Relaxed structures: K6CuSi2O8

The amount of S in K6CuSi2O8 was varied, by putting it in place of one O atom (site 3 of 4) in cells of 51, 34 and 17 atoms. In each cell the atoms and the lattice relaxed.

K6CuSi2O8 (P-1), spin-polarized, relaxed in HSE06:
{"group": "P-1", "cell": {"a": 6.237, "b": 6.712, "c": 7.543, "alpha": 83.21, "beta": 87.11, "gamma": 69.49}, "sites": [["Cu", "1a", 0, 0, 0], ["K", "2i", 0.1976, 0.1962, 0.5244], ["K", "2i", 0.2745, 0.3195, 0.0633], ["K", "2i", 0.3531, 0.6752, 0.3322], ["O", "2i", 0.0167, 0.0416, 0.2513], ["O", "2i", 0.1689, 0.5333, 0.718], ["O", "2i", 0.2554, 0.7326, 0.9878], ["O", "2i", 0.4348, 0.7741, 0.6568], ["Si", "2i", 0.2191, 0.741, 0.7689]]}

K6CuSi2O8 (P-1), spin-polarized, relaxed in PBEsol:
{"group": "P-1", "cell": {"a": 6.177, "b": 6.663, "c": 7.477, "alpha": 83.08, "beta": 87.51, "gamma": 69.59}, "sites": [["Cu", "1a", 0, 0, 0], ["K", "2i", 0.1989, 0.1955, 0.5257], ["K", "2i", 0.2739, 0.3143, 0.0604], ["K", "2i", 0.3492, 0.6719, 0.3339], ["O", "2i", 0.0197, 0.0408, 0.2537], ["O", "2i", 0.1699, 0.5296, 0.7142], ["O", "2i", 0.2562, 0.7287, 0.9907], ["O", "2i", 0.4388, 0.7749, 0.6564], ["Si", "2i", 0.2202, 0.7395, 0.768]]}

K6CuSi2O8 (P-1), spin-polarized, relaxed in r2SCAN:
{"group": "P-1", "cell": {"a": 6.172, "b": 6.674, "c": 7.498, "alpha": 83.27, "beta": 87.49, "gamma": 69.86}, "sites": [["Cu", "1a", 0, 0, 0], ["K", "2i", 0.1996, 0.1954, 0.5255], ["K", "2i", 0.2739, 0.3136, 0.0596], ["K", "2i", 0.3461, 0.67, 0.3348], ["O", "2i", 0.019, 0.0422, 0.2526], ["O", "2i", 0.168, 0.5318, 0.7143], ["O", "2i", 0.2542, 0.7292, 0.9895], ["O", "2i", 0.4363, 0.7756, 0.6579], ["Si", "2i", 0.2187, 0.74, 0.7685]]}

K6CuSi2O8 (P-1), spin-polarized, relaxed in r2SCAN+D3(BJ)-ATM:
{"group": "P-1", "cell": {"a": 6.125, "b": 6.628, "c": 7.47, "alpha": 83.27, "beta": 87.67, "gamma": 70.11}, "sites": [["Cu", "1a", 0, 0, 0], ["K", "2i", 0.2001, 0.1952, 0.5257], ["K", "2i", 0.2745, 0.311, 0.0584], ["K", "2i", 0.3441, 0.6684, 0.3356], ["O", "2i", 0.0203, 0.0424, 0.253], ["O", "2i", 0.167, 0.5299, 0.714], ["O", "2i", 0.2548, 0.7282, 0.9901], ["O", "2i", 0.4369, 0.7761, 0.6579], ["Si", "2i", 0.2185, 0.7392, 0.7685]]}

S substituting for O (site 3 of 4) in K6CuSi2O8 (P-1), 4.17% S, spin-polarized, relaxed in HSE06:
51
Lattice="-5.9051 0.7746 7.5375 4.3185 -5.5321 7.6414 8.6243 6.3526 0.0577" pbc="T T T"
K 2.511 2.055 0.494
O 0.273 0.562 1.897
O 6.343 3.155 2.289
K 3.885 4.522 2.484
O 4.168 1.638 2.651
K 1.679 -1.803 2.853
K 7.101 5.507 3.552
K 1.851 1.689 3.926
K 8.168 1.706 4.088
O 4.797 5.502 4.874
O 2.524 4.085 5.025
O 2.51 -0.815 5.121
K 5.012 2.587 5.097
K 11.353 2.578 5.212
O 8.951 4.016 5.516
Si 3.358 5.345 5.579
O 0.104 0.352 5.728
O 6.398 0.362 5.751
Si 1.1 -0.976 5.903
Si 7.357 -0.999 5.903
K -1.995 -1.386 7.013
K 4.224 -1.312 7.134
K 0.265 4.963 7.113
O 7.636 -0.892 7.544
Cu 4.268 -5.474 7.644
O 1.321 -0.877 7.553
Cu 0.334 0.795 7.63
O 3.294 -3.794 7.725
Cu 6.684 0.805 7.65
O -0.606 2.488 7.731
O 5.702 2.473 7.75
S 3.647 5.188 7.712
K 2.938 2.381 8.241
K 9.176 2.901 8.163
Si 3.609 -3.641 9.363
Si -0.342 2.585 9.383
Si 6.004 2.627 9.392
O 0.649 1.245 9.519
O 6.98 1.28 9.533
O -1.8 -2.379 9.716
O 4.41 -2.274 9.697
O 2.24 -3.763 10.224
K 1.922 -1.01 10.166
O 4.633 2.494 10.255
K -1.121 -0.062 11.223
K 5.074 -0.057 11.155
K -0.062 -3.83 11.53
O 2.833 -0.113 12.602
K 3.079 -2.967 12.73
O 0.623 -1.567 13.049
O 6.788 1.206 13.293

S substituting for O (site 3 of 4) in K6CuSi2O8 (P-1), 4.17% S, spin-polarized, relaxed in PBEsol:
51
Lattice="-5.8763 0.7915 7.4937 4.2465 -5.4531 7.5365 8.5473 6.3033 0.0492" pbc="T T T"
K 2.474 1.991 0.466
O 0.288 0.542 1.907
O 6.277 3.174 2.271
K 3.816 4.479 2.468
O 4.095 1.637 2.617
K 1.634 -1.767 2.835
K 7.024 5.47 3.514
K 1.827 1.686 3.904
K 8.088 1.716 4.026
O 4.762 5.464 4.828
K 4.973 2.597 5.028
O 2.485 4.022 4.989
O 2.499 -0.784 5.071
K 11.259 2.607 5.124
O 8.851 3.98 5.428
Si 3.314 5.3 5.538
O 0.065 0.372 5.659
O 6.297 0.393 5.654
Si 1.074 -0.957 5.844
Si 7.264 -0.973 5.81
K -1.99 -1.314 6.955
K 4.187 -1.244 7.076
K 0.247 4.985 7.082
Cu 4.196 -5.404 7.535
O 1.277 -0.866 7.505
O 7.519 -0.878 7.466
O 3.24 -3.712 7.614
Cu 0.303 0.816 7.563
Cu 6.586 0.836 7.556
O -0.627 2.517 7.646
O 5.614 2.516 7.641
S 3.596 5.179 7.673
K 2.861 2.384 8.12
K 9.049 2.875 8.052
Si 3.54 -3.576 9.265
Si -0.374 2.61 9.31
Si 5.901 2.665 9.297
O 6.887 1.31 9.44
O 0.63 1.269 9.454
O -1.823 -2.288 9.648
O 4.339 -2.203 9.627
O 2.156 -3.712 10.117
K 1.851 -0.976 10.073
O 4.517 2.524 10.155
K 4.986 -0.003 11.036
K -1.155 -0.025 11.114
K -0.103 -3.76 11.421
O 2.787 -0.059 12.478
K 3.034 -2.872 12.578
O 0.563 -1.531 12.89
O 6.649 1.241 13.128

S substituting for O (site 3 of 4) in K6CuSi2O8 (P-1), 4.17% S, spin-polarized, relaxed in r2SCAN:
51
Lattice="-5.8785 0.7977 7.5148 4.2682 -5.4978 7.5737 8.531 6.2954 0.0402" pbc="T T T"
K 2.463 1.982 0.453
O 0.277 0.553 1.905
O 6.263 3.148 2.277
O 4.095 1.614 2.611
K 1.644 -1.782 2.857
K 7.012 5.456 3.525
K 1.82 1.677 3.909
K 8.09 1.692 4.021
O 4.721 5.454 4.838
K 4.976 2.579 5.036
O 2.457 4.018 5.029
O 2.5 -0.784 5.107
K 11.283 2.581 5.131
O 8.853 3.969 5.445
Si 3.288 5.294 5.558
O 0.073 0.354 5.685
O 6.305 0.354 5.681
Si 7.267 -1.006 5.835
Si 1.082 -0.965 5.872
K -1.97 -1.334 6.976
K 4.198 -1.262 7.115
K 0.229 4.993 7.101
O 1.279 -0.876 7.525
O 7.52 -0.917 7.483
Cu 4.217 -5.445 7.576
Cu 0.296 0.803 7.59
Cu 6.593 0.8 7.582
O 3.267 -3.747 7.656
O -0.629 2.507 7.676
O 5.632 2.483 7.671
S 3.593 5.175 7.687
K 2.866 2.345 8.107
K 9.044 2.837 8.068
Si 3.558 -3.615 9.302
Si -0.381 2.597 9.333
Si 5.91 2.629 9.32
O 0.616 1.261 9.477
O 6.884 1.276 9.467
O -1.799 -2.325 9.681
O 4.352 -2.25 9.669
K 8.048 -1.036 10.044
O 2.181 -3.753 10.146
K 1.832 -1.01 10.117
O 4.53 2.494 10.167
K 4.987 -0.034 11.082
K -1.152 -0.045 11.155
K -0.084 -3.8 11.464
O 2.78 -0.082 12.529
K 3.077 -2.901 12.617
O 0.57 -1.551 12.932
O 6.649 1.184 13.184

S substituting for O (site 3 of 4) in K6CuSi2O8 (P-1), 4.17% S, spin-polarized, relaxed in r2SCAN+D3(BJ)-ATM:
51
Lattice="-5.8537 0.8169 7.496 4.2406 -5.4624 7.5296 8.457 6.2307 0.0332" pbc="T T T"
K 2.438 1.938 0.433
O 0.273 0.546 1.903
O 6.204 3.133 2.263
O 4.049 1.587 2.59
K 1.627 -1.763 2.85
K 6.943 5.403 3.514
K 1.797 1.662 3.893
K 8.027 1.67 3.981
O 4.666 5.405 4.821
K 4.936 2.556 5.002
O 2.408 3.965 5.033
O 2.489 -0.768 5.09
K 11.205 2.549 5.087
O 8.774 3.913 5.413
Si 3.238 5.245 5.548
O 6.246 0.342 5.643
O 0.058 0.357 5.659
Si 1.072 -0.956 5.849
Si 7.21 -1.014 5.797
K -1.96 -1.297 6.947
K 4.169 -1.24 7.091
O 7.461 -0.926 7.444
Cu 4.187 -5.412 7.533
O 1.267 -0.865 7.501
Cu 6.535 0.788 7.541
O 3.239 -3.716 7.612
Cu 0.276 0.808 7.561
O -0.651 2.506 7.642
O 5.576 2.469 7.624
S 3.553 5.138 7.669
K 2.833 2.31 8.027
K 8.958 2.786 8.014
Si 3.528 -3.588 9.257
Si -0.404 2.598 9.298
Si 5.848 2.617 9.273
O 0.599 1.269 9.444
O 6.821 1.264 9.424
O -1.786 -2.275 9.642
O 4.321 -2.225 9.629
K 7.958 -1.048 9.995
O 2.152 -3.73 10.098
K 1.79 -1.002 10.078
O 4.467 2.481 10.114
K 4.933 -0.028 11.034
K -1.164 -0.033 11.111
K -0.092 -3.762 11.418
K 3.065 -2.861 12.549
O 2.747 -0.065 12.475
O 0.542 -1.539 12.875
O 6.567 1.167 13.121
K 4.44 -0.471 14.622

S substituting for O (site 3 of 4) in K6CuSi2O8 (P-1), 6.25% S, spin-polarized, relaxed in HSE06:
34
Lattice="-3.9573 6.337 -0.0683 -1.9564 -5.5722 7.6387 6.7037 0.7953 7.7051" pbc="T T T"
Cu -0.032 0.051 0.01
O -1.016 1.707 0.112
Si -0.684 1.878 1.749
O 0.302 0.544 1.911
O -2.036 1.735 2.641
K -2.293 4.539 2.803
K -1.515 -0.85 3.536
K 1.87 1.692 3.959
O 2.539 -0.851 5.169
K -1.229 2.51 5.173
O 0.34 -2.351 5.503
O 0.142 0.339 5.77
Si 1.128 -0.998 5.949
K -1.975 -1.406 7.057
K 0.353 4.922 7.14
O 1.337 -0.901 7.599
Cu 0.359 0.783 7.675
S 3.69 5.185 7.73
O -0.592 2.477 7.768
K 0.574 -3.514 8.173
K 2.972 2.369 8.327
Si -0.321 2.592 9.419
O 0.665 1.25 9.558
O -1.827 -2.336 9.724
O 0.466 3.941 9.842
K 1.933 -1.061 10.164
O 2.24 -3.893 10.297
K -1.186 -0.075 11.168
K 2.294 2.551 11.65
O 2.865 -0.027 12.521
O 0.591 -1.444 12.675
K 3.058 -2.972 12.781
Si 1.431 -0.189 13.237
O 0.548 1.209 13.328

S substituting for O (site 3 of 4) in K6CuSi2O8 (P-1), 6.25% S, spin-polarized, relaxed in PBEsol:
34
Lattice="-3.9202 6.2763 -0.027 -1.9712 -5.4906 7.5632 6.6079 0.8161 7.6153" pbc="T T T"
O -1.011 1.719 0.096
Si -0.698 1.879 1.748
O 0.3 0.54 1.92
O -2.068 1.725 2.628
K -2.301 4.505 2.829
K -1.519 -0.83 3.506
K 1.843 1.684 3.934
O 2.521 -0.821 5.118
K -1.208 2.527 5.129
O 0.311 -2.338 5.421
O 0.099 0.361 5.702
Si 1.095 -0.979 5.888
K -1.973 -1.329 7.015
K 0.333 4.937 7.12
O 1.286 -0.892 7.549
Cu 0.322 0.803 7.611
Cu 6.569 0.869 7.619
O -0.623 2.502 7.693
S 3.638 5.189 7.7
K 0.518 -3.501 8.064
K 2.892 2.377 8.195
Si -0.362 2.612 9.356
O 0.636 1.267 9.498
O -1.857 -2.248 9.674
O 0.423 3.97 9.791
K 1.85 -1.028 10.076
O 2.15 -3.821 10.189
K -1.22 -0.032 11.087
K 2.229 2.558 11.544
O 2.81 0.005 12.405
K 3.008 -2.883 12.638
O 0.533 -1.438 12.582
Si 1.367 -0.158 13.128
O 0.458 1.238 13.189

S substituting for O (site 3 of 4) in K6CuSi2O8 (P-1), 6.25% S, spin-polarized, relaxed in r2SCAN:
34
Lattice="-3.9441 6.3067 -0.04 -1.9524 -5.5134 7.5949 6.6173 0.7852 7.6412" pbc="T T T"
Cu -0.033 0.053 0.009
O -0.997 1.721 0.101
Si -0.695 1.88 1.748
O 0.292 0.545 1.922
O -2.061 1.73 2.616
K -2.317 4.524 2.836
K -1.513 -0.838 3.525
K 1.84 1.678 3.942
K -1.195 2.541 5.129
O 2.521 -0.818 5.152
O 0.328 -2.339 5.444
O 0.103 0.346 5.728
Si 1.101 -0.985 5.914
K -1.952 -1.348 7.029
K 0.317 4.945 7.14
O 1.287 -0.9 7.567
Cu 0.314 0.792 7.636
O -0.626 2.494 7.722
S 3.644 5.181 7.711
K 0.53 -3.528 8.087
K 2.897 2.342 8.19
Si -0.368 2.601 9.378
O 0.623 1.261 9.521
O -1.837 -2.279 9.708
O 0.409 3.953 9.815
K 1.838 -1.062 10.11
O 2.175 -3.864 10.218
K -1.217 -0.044 11.13
K 2.23 2.539 11.562
O 2.797 -0.022 12.445
O 0.535 -1.461 12.648
K 3.035 -2.92 12.679
Si 1.369 -0.185 13.177
O 0.463 1.203 13.239

S substituting for O (site 3 of 4) in K6CuSi2O8 (P-1), 6.25% S, spin-polarized, relaxed in r2SCAN+D3(BJ)-ATM:
34
Lattice="-3.9377 6.2716 -0.0227 -1.9387 -5.4556 7.5592 6.5576 0.7708 7.5974" pbc="T T T"
Cu -0.033 0.052 0.008
O -0.996 1.717 0.094
Si -0.701 1.878 1.741
O 0.284 0.542 1.919
O -2.069 1.726 2.603
K -2.326 4.51 2.845
K -1.508 -0.823 3.517
K 1.814 1.664 3.923
O 2.508 -0.796 5.132
K -1.188 2.546 5.103
O 0.323 -2.327 5.416
O 0.085 0.352 5.7
Si 1.089 -0.971 5.889
K -1.946 -1.307 6.996
K 0.288 4.938 7.134
O 1.274 -0.885 7.54
Cu 0.29 0.797 7.607
O -0.652 2.494 7.688
S 3.602 5.143 7.695
K 0.516 -3.514 8.03
K 2.858 2.303 8.109
Si -0.397 2.602 9.343
O 0.599 1.267 9.488
O -1.829 -2.227 9.669
O 0.371 3.956 9.783
K 1.792 -1.051 10.071
O 2.14 -3.836 10.162
K -1.23 -0.025 11.095
K 2.187 2.53 11.501
O 2.759 -0.017 12.394
K 3.009 -2.891 12.607
O 0.504 -1.463 12.615
Si 1.336 -0.18 13.131
O 0.424 1.203 13.183

S substituting for O (site 3 of 4) in K6CuSi2O8 (P-1), 12.5% S, spin-polarized, relaxed in HSE06:
17
Lattice="6.3256 -0.1675 0.0901 2.177 6.24 -0.1178 0.3999 0.6104 7.9955" pbc="T T T"
Cu 6.271 -0.143 0.151
O 5.151 1.424 0.304
K 2.533 1.548 0.909
Si 5.571 1.641 1.917
O 0.221 0.463 1.979
O 6.445 2.983 2.143
K 4.002 4.319 2.83
O 4.268 1.573 2.88
K 7.042 5.192 3.611
K 1.614 1.794 4.071
O 4.729 5.712 4.997
O 2.613 4.024 5.184
K 4.395 1.728 5.698
Si 3.382 5.313 5.777
O 8.667 6.422 6.07
K 6.811 4.272 7.421
S 3.83 5.029 7.891

S substituting for O (site 3 of 4) in K6CuSi2O8 (P-1), 12.5% S, spin-polarized, relaxed in PBEsol:
17
Lattice="6.2697 -0.1409 0.048 2.1825 6.1677 -0.0954 0.3477 0.6492 7.9253" pbc="T T T"
S 3.378 4.354 -0.046
Cu 6.207 -0.122 0.099
O 5.082 1.442 0.241
K 2.475 1.515 0.854
Si 5.493 1.661 1.867
O 0.217 0.455 1.986
O 6.364 3.014 2.105
O 4.176 1.578 2.828
K 3.981 4.309 2.827
K 6.996 5.169 3.573
K 1.603 1.792 4.019
O 4.757 5.654 5.011
O 2.598 3.982 5.134
K 4.342 1.772 5.626
Si 3.367 5.273 5.752
O 8.596 6.431 5.952
K 6.688 4.338 7.319

S substituting for O (site 3 of 4) in K6CuSi2O8 (P-1), 12.5% S, spin-polarized, relaxed in r2SCAN:
17
Lattice="6.2786 -0.1648 0.0605 2.1623 6.1819 -0.1044 0.3608 0.6339 7.9592" pbc="T T T"
Cu 6.212 -0.149 0.121
O 5.09 1.414 0.268
K 2.473 1.519 0.857
Si 5.502 1.639 1.884
O 0.204 0.459 1.992
O 6.376 2.982 2.109
O 4.193 1.568 2.843
K 3.971 4.311 2.832
K 6.988 5.154 3.6
K 1.61 1.789 4.025
O 4.729 5.66 5.022
O 2.591 3.988 5.172
K 4.336 1.743 5.663
Si 3.357 5.278 5.775
O 8.593 6.396 5.997
K 6.714 4.284 7.328
S 3.755 5.007 7.893

S substituting for O (site 3 of 4) in K6CuSi2O8 (P-1), 12.5% S, spin-polarized, relaxed in r2SCAN+D3(BJ)-ATM:
17
Lattice="6.2415 -0.1682 0.0486 2.1449 6.132 -0.088 0.3443 0.6538 7.9179" pbc="T T T"
S 3.373 4.333 -0.033
Cu 6.167 -0.155 0.111
O 5.047 1.404 0.249
K 2.441 1.502 0.828
Si 5.455 1.634 1.865
O 0.195 0.46 1.991
O 6.328 2.976 2.089
O 4.146 1.562 2.822
K 3.947 4.298 2.835
K 6.942 5.113 3.593
K 1.597 1.787 3.997
O 4.716 5.615 5.029
O 2.569 3.957 5.167
K 4.3 1.745 5.627
Si 3.335 5.245 5.77
O 8.536 6.363 5.96
K 6.647 4.281 7.257
